Relaxed structures: Mg3Al2GeO8

One point defect at a time was put into Mg3Al2GeO8: O vacancy (site 3 of 8); O vacancy (site 6 of 8); Al-on-Mg antisite (site 3 of 3). The perfect cell has 28 atoms. Its lattice was held, and the atoms relaxed.

Mg3Al2GeO8 (Cm), relaxed in r2SCAN (our DFT code):
{"group": "Cm", "cell": {"a": 16.788, "b": 3.052, "c": 5.667, "beta": 95.2}, "sites": [["Al", "2a", 0.0005, 0, 0.954], ["Al", "2a", 0.0074, 0.5, 0.5063], ["Ge", "2a", 0.1773, 0, 0.3944], ["Mg", "2a", 0.1773, 0.5, 0.9019], ["Mg", "2a", 0.3274, 0.5, 0.6113], ["Mg", "2a", 0.3377, 0, 0.1104], ["O", "2a", 0.0533, 0.5, 0.832], ["O", "2a", 0.0672, 0, 0.4133], ["O", "2a", 0.1685, 0, 0.0911], ["O", "2a", 0.1871, 0.5, 0.5623], ["O", "2a", 0.2926, 0, 0.4162], ["O", "2a", 0.3009, 0.5, 0.9315], ["O", "2a", 0.4449, 0.5, 0.6318], ["O", "2a", 0.4579, 0, 0.1435]]}

Mg3Al2GeO8 (Cm), relaxed in PBEsol (our DFT code):
{"group": "Cm", "cell": {"a": 16.782, "b": 3.069, "c": 5.679, "beta": 95.43}, "sites": [["Al", "2a", 0.0019, 0, 0.9563], ["Al", "2a", 0.007, 0.5, 0.5062], ["Ge", "2a", 0.1771, 0, 0.3933], ["Mg", "2a", 0.1774, 0.5, 0.9015], ["Mg", "2a", 0.3271, 0.5, 0.6113], ["Mg", "2a", 0.3385, 0, 0.1104], ["O", "2a", 0.0533, 0.5, 0.8314], ["O", "2a", 0.0669, 0, 0.4138], ["O", "2a", 0.1663, 0, 0.0889], ["O", "2a", 0.1877, 0.5, 0.5624], ["O", "2a", 0.2925, 0, 0.4147], ["O", "2a", 0.3008, 0.5, 0.9324], ["O", "2a", 0.4448, 0.5, 0.6316], ["O", "2a", 0.4588, 0, 0.1457]]}

Mg3Al2GeO8 (started in Cm), relaxed in SOGGA (VASP):
28
Lattice="0 6.1349 0 0.5814 -3.0675 -5.6347 -8.3747 -1.5337 -0.0517" pbc="T T T"
O -5.071 -1.534 -5.173
O -5.071 1.534 -5.173
Mg -2.183 -1.534 -5.028
Mg -2.183 1.533 -5.028
O -0.19 -1.534 -4.811
O -0.19 1.534 -4.811
Ge -5.058 -1.533 -3.455
Ge -5.058 1.534 -3.455
O -6.914 -1.534 -3.351
O -6.914 1.534 -3.351
O -3.137 -1.533 -3.322
O -3.137 1.534 -3.322
Al -7.975 0 -2.835
Al -7.975 3.068 -2.835
O -4.976 0 -2.502
O -4.976 3.068 -2.502
Mg -2.672 0 -2.208
Mg -2.672 3.068 -2.208
O -0.711 0 -2.082
O -0.711 3.068 -2.082
O -7.381 0 -0.996
O -7.381 3.067 -0.996
Mg -5.345 0 -0.591
Mg -5.345 3.067 -0.591
O -3.3 -0.001 -0.399
O -3.3 3.067 -0.399
Al -8.305 -1.534 -0.287
Al -8.305 1.534 -0.287

A neutral O vacancy (site 3 of 8) in Mg3Al2GeO8 (Cm), 28-atom cell, relaxed in r2SCAN (our DFT code):
27
Lattice="0 6.1045 0 0.5655 -3.0523 -5.6383 -8.3934 -1.5261 -0.0773" pbc="T T T"
Al -7.707 1.544 -5.536
O -4.948 -1.528 -5.159
Mg -2.164 1.524 -5.067
Mg -2.337 -1.52 -5.048
O -0.345 -1.489 -4.905
O -0.246 1.466 -4.82
Ge -4.949 1.534 -3.792
O -7.088 1.553 -3.661
O -6.924 -1.538 -3.402
Ge -5.066 -1.53 -3.439
O -3.16 -1.531 -3.266
O -3.026 1.543 -3.349
Al -8.018 -0.064 -2.811
Al -7.992 3.104 -2.74
O -5.058 0.089 -2.609
O -5.058 2.965 -2.596
Mg -2.644 0.017 -2.223
O -0.704 -0.011 -2.189
Mg -2.639 3.045 -2.204
O -0.654 3.055 -1.974
O -7.352 -0.063 -0.894
O -7.352 3.114 -0.895
Mg -5.358 0.021 -0.651
Mg -5.365 3.036 -0.641
O -3.365 -0.037 -0.436
O -3.378 3.095 -0.432
Al 0.001 3.024 -0.166

A neutral O vacancy (site 3 of 8) in Mg3Al2GeO8 (Cm), 28-atom cell, relaxed in PBEsol (our DFT code):
27
Lattice="0 6.1373 0 0.5772 -3.0686 -5.6499 -8.391 -1.5343 -0.0597" pbc="T T T"
Al -7.709 1.547 -5.591
O -4.944 -1.535 -5.167
Mg -2.156 1.53 -5.064
Mg -2.322 -1.527 -5.047
O -0.322 -1.493 -4.878
O -0.23 1.476 -4.823
Ge -4.971 1.54 -3.797
O -7.064 1.555 -3.663
O -6.931 -1.544 -3.415
Ge -5.058 -1.537 -3.437
O -3.146 -1.538 -3.262
O -3.022 1.547 -3.345
Al -8.006 -0.052 -2.803
Al -7.992 3.113 -2.76
O -5.054 0.084 -2.598
O -5.053 2.985 -2.591
Mg -2.645 0.019 -2.214
Mg -2.635 3.057 -2.202
O -0.69 -0.007 -2.135
O -0.639 3.069 -1.984
O -7.349 -0.059 -0.88
O -7.348 3.127 -0.888
Mg -5.353 0.013 -0.637
Mg -5.361 3.057 -0.634
O -3.362 -0.037 -0.419
O -3.374 3.11 -0.424
Al -8.363 1.515 -0.207

A neutral O vacancy (site 3 of 8) in Mg3Al2GeO8 (Cm), 28-atom cell, relaxed in SOGGA (VASP):
27
Lattice="0 6.1349 0 0.5814 -3.0675 -5.6347 -8.3747 -1.5337 -0.0517" pbc="T T T"
Al -7.71 1.544 -5.634
O -4.93 -1.534 -5.148
Mg -2.313 -1.525 -5.025
Mg -2.151 1.527 -5.041
O -0.314 -1.492 -4.852
O -0.226 1.478 -4.808
Ge -4.976 1.538 -3.784
O -7.036 1.552 -3.647
O -6.924 -1.543 -3.413
Ge -5.046 -1.536 -3.424
O -3.018 1.541 -3.327
O -3.134 -1.535 -3.245
Al -7.981 -0.037 -2.794
Al -7.972 3.099 -2.762
O -5.046 0.08 -2.586
O -5.042 2.987 -2.582
Mg -2.637 0.019 -2.197
Mg -2.627 3.053 -2.193
O -0.678 -0.005 -2.071
O -0.635 3.068 -1.986
O -7.33 -0.049 -0.876
O -7.328 3.116 -0.886
Mg -5.341 0.007 -0.624
Mg -5.348 3.06 -0.625
O -3.354 -0.036 -0.408
O -3.365 3.107 -0.418
Al -8.332 1.519 -0.187

A neutral O vacancy (site 6 of 8) in Mg3Al2GeO8 (Cm), 28-atom cell, relaxed in r2SCAN (our DFT code):
27
Lattice="0 6.1045 0 0.5655 -3.0523 -5.6383 -8.3934 -1.5261 -0.0773" pbc="T T T"
O -5.044 -1.528 -5.17
O -5.04 1.53 -5.167
Mg -2.232 -1.528 -5.038
Mg -2.227 1.529 -5.035
O -0.229 -1.525 -4.805
O -0.217 1.527 -4.849
Ge -5.075 -1.529 -3.455
Ge -5.073 1.53 -3.452
O -6.93 -1.532 -3.367
O -6.929 1.533 -3.363
O -3.152 -1.529 -3.316
O -3.149 1.53 -3.311
Al -8.041 -3.052 -2.976
Al -7.973 0 -2.856
O -5.009 -0.001 -2.513
O -5.011 3.054 -2.496
Mg -2.676 -0.002 -2.214
Mg -2.676 3.056 -2.207
O -0.705 -0.029 -2.098
O -0.705 3.079 -2.096
O -7.421 -0.002 -1.02
Mg -5.372 0 -0.605
Mg -5.37 3.054 -0.588
O -3.304 0.001 -0.417
O -3.303 3.053 -0.409
Al -8.338 -1.557 -0.348
Al -8.341 1.548 -0.342

A neutral O vacancy (site 6 of 8) in Mg3Al2GeO8 (Cm), 28-atom cell, relaxed in PBEsol (our DFT code):
27
Lattice="0 6.1373 0 0.5772 -3.0686 -5.6499 -8.391 -1.5343 -0.0597" pbc="T T T"
O -5.117 -1.529 -5.192
O -5.122 1.53 -5.19
Mg -2.19 -1.538 -5.048
Mg -2.176 1.538 -5.043
O -0.193 -1.537 -4.81
O -0.167 1.536 -4.836
Ge -5.073 -1.537 -3.462
Ge -5.071 1.537 -3.459
O -6.927 -1.546 -3.331
O -3.148 -1.536 -3.343
O -6.925 1.546 -3.325
O -3.145 1.536 -3.338
Al -8.034 -3.069 -2.934
Al -7.974 0 -2.846
O -4.986 -0.001 -2.509
O -4.983 3.07 -2.492
Mg -2.684 -0.003 -2.219
Mg -2.68 3.072 -2.217
O -0.707 -0.032 -2.093
O -0.705 3.101 -2.093
O -7.415 0 -1.017
Mg -5.371 -0.001 -0.597
Mg -5.338 3.07 -0.582
O -3.313 -0.002 -0.404
O -3.298 3.071 -0.398
Al -8.304 -1.547 -0.309
Al -8.307 1.545 -0.308

A neutral O vacancy (site 6 of 8) in Mg3Al2GeO8 (Cm), 28-atom cell, relaxed in SOGGA (VASP):
27
Lattice="0 6.1349 0 0.5814 -3.0675 -5.6347 -8.3747 -1.5337 -0.0517" pbc="T T T"
O -5.135 -1.526 -5.18
O -5.137 1.527 -5.178
Mg -2.167 -1.536 -5.035
Mg -2.156 1.536 -5.031
O -0.177 -1.537 -4.794
O -0.151 1.535 -4.814
Ge -5.062 -1.535 -3.452
Ge -5.06 1.536 -3.45
O -6.91 -1.546 -3.306
O -3.141 -1.534 -3.341
O -6.908 1.545 -3.302
O -3.137 1.535 -3.337
Al -8.01 -3.068 -2.894
Al -7.961 0 -2.83
O -4.968 -0.001 -2.502
O -4.963 3.069 -2.489
Mg -2.68 -0.003 -2.214
Mg -2.677 3.071 -2.213
O -0.707 -0.03 -2.082
O -0.706 3.097 -2.083
O -7.393 0 -1.01
Mg -5.357 -0.001 -0.592
Mg -5.338 3.069 -0.585
O -3.31 -0.002 -0.397
O -3.299 3.069 -0.394
Al -8.271 -1.542 -0.289
Al -8.271 1.542 -0.289

A neutral Al-on-Mg antisite (site 3 of 3) in Mg3Al2GeO8 (Cm), 28-atom cell, relaxed in r2SCAN (our DFT code):
28
Lattice="0 6.1045 0 0.5655 -3.0523 -5.6383 -8.3934 -1.5261 -0.0773" pbc="T T T"
O -5.003 -1.478 -5.255
O -5.013 1.449 -5.275
Mg -2.237 -1.573 -5.042
Mg -2.225 1.539 -5.034
O -0.262 -1.53 -4.924
O -0.236 1.521 -4.868
O -6.96 -1.559 -3.461
Ge -5.073 -1.578 -3.477
Ge -5.077 1.63 -3.498
O -6.991 1.557 -3.443
O -3.139 -1.56 -3.324
O -3.107 1.582 -3.309
Al -7.973 -0.006 -2.855
Al -7.982 3.048 -2.802
O -5.028 0.023 -2.631
Mg -2.671 0.005 -2.263
O -5.024 3.125 -2.253
O -0.689 -0.032 -2.064
Mg -2.693 3.068 -2.147
O -0.717 3.081 -2.016
O -7.377 -0.009 -1.026
O -7.317 3.039 -0.962
Mg -5.349 -0.016 -0.685
O -3.313 -0.021 -0.465
Al -5.343 3.041 -0.52
Al -8.366 -1.517 -0.302
Al -8.362 1.503 -0.296
O -3.418 3.035 -0.337

A neutral Al-on-Mg antisite (site 3 of 3) in Mg3Al2GeO8 (Cm), 28-atom cell, relaxed in PBEsol (our DFT code):
28
Lattice="0 6.1373 0 0.5772 -3.0686 -5.6499 -8.391 -1.5343 -0.0597" pbc="T T T"
O -4.991 -1.461 -5.249
O -4.995 1.46 -5.245
Mg -2.232 -1.546 -5.052
Mg -2.22 1.546 -5.055
O -0.251 -1.53 -4.871
O -0.231 1.529 -4.93
Ge -5.067 -1.558 -3.464
O -6.977 -1.542 -3.499
O -6.989 1.54 -3.482
Ge -5.069 1.56 -3.462
O -3.113 -1.559 -3.318
O -3.101 1.561 -3.317
Al -7.973 -0.002 -2.801
Al -7.996 3.068 -2.844
O -5.027 0 -2.55
O -5.039 3.073 -2.345
Mg -2.651 -0.001 -2.236
Mg -2.666 3.071 -2.175
O -0.673 -0.018 -2.052
O -0.69 3.087 -2.02
O -7.373 -0.004 -0.971
O -7.282 3.07 -0.974
Mg -5.341 -0.002 -0.625
Al -5.363 3.07 -0.557
O -3.31 0 -0.438
O -3.445 3.07 -0.382
Al -8.352 -1.533 -0.252
Al -8.334 1.531 -0.237

A neutral Al-on-Mg antisite (site 3 of 3) in Mg3Al2GeO8 (Cm), 28-atom cell, relaxed in SOGGA (VASP):
28
Lattice="0 6.1349 0 0.5814 -3.0675 -5.6347 -8.3747 -1.5337 -0.0517" pbc="T T T"
O -4.969 -1.463 -5.232
O -4.974 1.46 -5.226
Mg -2.228 -1.546 -5.036
Mg -2.212 1.545 -5.036
O -0.227 1.529 -4.893
O -0.251 -1.53 -4.845
Ge -5.054 -1.555 -3.455
O -6.962 -1.544 -3.509
O -6.973 1.543 -3.487
Ge -5.056 1.559 -3.45
O -3.108 -1.558 -3.304
O -3.095 1.56 -3.301
Al -7.966 -0.001 -2.797
Al -7.987 3.067 -2.835
O -5.023 0 -2.544
O -5.034 3.075 -2.344
Mg -2.639 -0.001 -2.225
Mg -2.653 3.071 -2.165
O -0.666 -0.019 -2.047
O -0.682 3.086 -2.014
O -7.357 -0.004 -0.957
O -7.267 3.069 -0.957
Mg -5.33 -0.004 -0.622
Al -5.352 3.07 -0.555
O -3.305 -0.002 -0.433
O -3.439 3.069 -0.38
Al -8.325 -1.531 -0.224
Al -8.304 1.529 -0.206
